Relaxed structures: ZrRuP

In ZrRuP, every Zr atom was replaced by Sc, Mo or Hf. Each began in the structure of ZrRuP, and the atoms and the lattice relaxed within its symmetry.

ZrRuP (P-62m), relaxed in rMS-RPBEl (VASP):
{"group": "P-62m", "cell": {"a": 6.441, "c": 3.805}, "sites": [["P", "1a", 0, 0, 0], ["P", "2d", "1/3", "2/3", 0.5], ["Ru", "3g", 0, 0.2441, 0.5], ["Zr", "3f", 0, 0.5842, 0]]}

ZrRuP (P-62m), relaxed in r2SCAN+rVV10 (VASP):
{"group": "P-62m", "cell": {"a": 6.431, "c": 3.809}, "sites": [["P", "1a", 0, 0, 0], ["P", "2d", "1/3", "2/3", 0.5], ["Ru", "3g", 0, 0.2448, 0.5], ["Zr", "3f", 0, 0.5837, 0]]}

ZrRuP (P-62m), relaxed in HSE06 (our DFT code):
{"group": "P-62m", "cell": {"a": 6.403, "c": 3.796}, "sites": [["P", "1a", 0, 0, 0], ["P", "2d", "1/3", "2/3", 0.5], ["Ru", "3g", 0, 0.2454, 0.5], ["Zr", "3f", 0, 0.5819, 0]]}

ZrRuP (P-62m), relaxed in vdW-DF (SIESTA):
{"group": "P-62m", "cell": {"a": 6.562, "c": 3.866}, "sites": [["P", "1a", 0, 0, 0], ["P", "2d", "1/3", "2/3", 0.5], ["Ru", "3g", 0, 0.2455, 0.5], ["Zr", "3f", 0, 0.5853, 0]]}

ScRuP (P-62m), relaxed in r2SCAN (our DFT code):
{"group": "P-62m", "cell": {"a": 6.54, "c": 3.619}, "sites": [["P", "1a", 0, 0, 0], ["P", "2d", "1/3", "2/3", 0.5], ["Ru", "3g", 0, 0.243, 0.5], ["Sc", "3f", 0, 0.5901, 0]]}

ScRuP (P-62m), relaxed in r2SCAN+rVV10 (VASP):
{"group": "P-62m", "cell": {"a": 6.534, "c": 3.618}, "sites": [["P", "1a", 0, 0, 0], ["P", "2d", "1/3", "2/3", 0.5], ["Ru", "3g", 0, 0.2432, 0.5], ["Sc", "3f", 0, 0.59, 0]]}

ScRuP (P-62m), relaxed in HSE06 (our DFT code):
{"group": "P-62m", "cell": {"a": 6.527, "c": 3.591}, "sites": [["P", "1a", 0, 0, 0], ["P", "2d", "1/3", "2/3", 0.5], ["Ru", "3g", 0, 0.2426, 0.5], ["Sc", "3f", 0, 0.5908, 0]]}

MoRuP (P-62m), relaxed in r2SCAN (our DFT code):
{"group": "P-62m", "cell": {"a": 6.028, "c": 3.866}, "sites": [["Mo", "3f", 0, 0.5932, 0], ["P", "1a", 0, 0, 0], ["P", "2d", "1/3", "2/3", 0.5], ["Ru", "3g", 0, 0.2615, 0.5]]}

MoRuP (P-62m), relaxed in PBEsol (our DFT code):
{"group": "P-62m", "cell": {"a": 6.006, "c": 3.84}, "sites": [["Mo", "3f", 0, 0.5923, 0], ["P", "1a", 0, 0, 0], ["P", "2d", "1/3", "2/3", 0.5], ["Ru", "3g", 0, 0.2603, 0.5]]}

MoRuP (P-62m), relaxed in AM05 (Quantum ESPRESSO):
{"group": "P-62m", "cell": {"a": 5.994, "c": 3.83}, "sites": [["Mo", "3f", 0, 0.592, 0], ["P", "1a", 0, 0, 0], ["P", "2d", "1/3", "2/3", 0.5], ["Ru", "3g", 0, 0.2599, 0.5]]}

MoRuP (P-62m), relaxed in rMS-RPBEl (VASP):
{"group": "P-62m", "cell": {"a": 6.024, "c": 3.86}, "sites": [["Mo", "3f", 0, 0.5929, 0], ["P", "1a", 0, 0, 0], ["P", "2d", "1/3", "2/3", 0.5], ["Ru", "3g", 0, 0.2601, 0.5]]}

MoRuP (P-62m), relaxed in r2SCAN+rVV10 (VASP):
{"group": "P-62m", "cell": {"a": 6.027, "c": 3.86}, "sites": [["Mo", "3f", 0, 0.5931, 0], ["P", "1a", 0, 0, 0], ["P", "2d", "1/3", "2/3", 0.5], ["Ru", "3g", 0, 0.261, 0.5]]}

MoRuP (P-62m), relaxed in HSE06 (our DFT code):
{"group": "P-62m", "cell": {"a": 5.986, "c": 3.845}, "sites": [["Mo", "3f", 0, 0.5928, 0], ["P", "1a", 0, 0, 0], ["P", "2d", "1/3", "2/3", 0.5], ["Ru", "3g", 0, 0.2625, 0.5]]}

MoRuP (P-62m), relaxed in vdW-DF (SIESTA):
{"group": "P-62m", "cell": {"a": 6.15, "c": 3.945}, "sites": [["Mo", "3f", 0, 0.5946, 0], ["P", "1a", 0, 0, 0], ["P", "2d", "1/3", "2/3", 0.5], ["Ru", "3g", 0, 0.262, 0.5]]}

HfRuP (P-62m), relaxed in r2SCAN (our DFT code):
{"group": "P-62m", "cell": {"a": 6.394, "c": 3.783}, "sites": [["Hf", "3f", 0, 0.5835, 0], ["P", "1a", 0, 0, 0], ["P", "2d", "1/3", "2/3", 0.5], ["Ru", "3g", 0, 0.2463, 0.5]]}

HfRuP (P-62m), relaxed in r2SCAN+rVV10 (VASP):
{"group": "P-62m", "cell": {"a": 6.38, "c": 3.774}, "sites": [["Hf", "3f", 0, 0.5834, 0], ["P", "1a", 0, 0, 0], ["P", "2d", "1/3", "2/3", 0.5], ["Ru", "3g", 0, 0.2466, 0.5]]}

HfRuP (P-62m), relaxed in HSE06 (our DFT code):
{"group": "P-62m", "cell": {"a": 6.37, "c": 3.781}, "sites": [["Hf", "3f", 0, 0.5818, 0], ["P", "1a", 0, 0, 0], ["P", "2d", "1/3", "2/3", 0.5], ["Ru", "3g", 0, 0.2467, 0.5]]}

MoRuP (P-62m), held on the lattice of ZrRuP, relaxed in r2SCAN (our DFT code):
{"group": "P-62m", "cell": {"a": 6.442, "c": 3.812}, "sites": [["Mo", "3f", 0, 0.6061, 0], ["P", "1a", 0, 0, 0], ["P", "2d", "1/3", "2/3", 0.5], ["Ru", "3g", 0, 0.2693, 0.5]]}

MoRuP (P-62m), held on the lattice of ZrRuP, relaxed in PBEsol (our DFT code):
{"group": "P-62m", "cell": {"a": 6.404, "c": 3.779}, "sites": [["Mo", "3f", 0, 0.6032, 0], ["P", "1a", 0, 0, 0], ["P", "2d", "1/3", "2/3", 0.5], ["Ru", "3g", 0, 0.2664, 0.5]]}

MoRuP (P-62m), held on the lattice of ZrRuP, relaxed in r2SCAN+rVV10 (VASP):
{"group": "P-62m", "cell": {"a": 6.431, "c": 3.809}, "sites": [["Mo", "3f", 0, 0.6058, 0], ["P", "1a", 0, 0, 0], ["P", "2d", "1/3", "2/3", 0.5], ["Ru", "3g", 0, 0.2689, 0.5]]}

MoRuP (P-62m), held on the lattice of ZrRuP, relaxed in HSE06 (our DFT code):
{"group": "P-62m", "cell": {"a": 6.403, "c": 3.797}, "sites": [["Mo", "3f", 0, 0.6057, 0], ["P", "1a", 0, 0, 0], ["P", "2d", "1/3", "2/3", 0.5], ["Ru", "3g", 0, 0.2708, 0.5]]}
